Relaxed structures: LuTaCl8

In LuTaCl8, every Lu atom was replaced by Sc, Y, In or La. Each began in the structure of LuTaCl8, and the atoms and the lattice relaxed within its symmetry.

ScTaCl8 (P2), relaxed in PBE+D3(BJ) (VASP):
{"group": "P2", "cell": {"a": 6.12, "b": 7.27, "c": 6.223, "beta": 107.45}, "sites": [["Cl", "2e", 0.2263, 0.87, 0.7666], ["Cl", "2e", 0.252, 0.3819, 0.7266], ["Cl", "2e", 0.2703, 0.5995, 0.272], ["Cl", "2e", 0.2788, 0.1384, 0.2592], ["Sc", "1b", 0, 0.6762, 0.5], ["Ta", "1d", 0.5, 0.3442, 0.5]]}

InTaCl8 (P2), held on the lattice of LuTaCl8, relaxed in PBE+D3(BJ) (VASP):
{"group": "P2", "cell": {"a": 6.191, "b": 7.351, "c": 6.223, "beta": 105.7}, "sites": [["Cl", "2e", 0.2446, 0.8725, 0.7913], ["Cl", "2e", 0.2636, 0.5916, 0.281], ["Cl", "2e", 0.2729, 0.1327, 0.2723], ["Cl", "2e", 0.274, 0.3796, 0.7423], ["In", "1b", 0, 0.7129, 0.5], ["Ta", "1d", 0.5, 0.3346, 0.5]]}
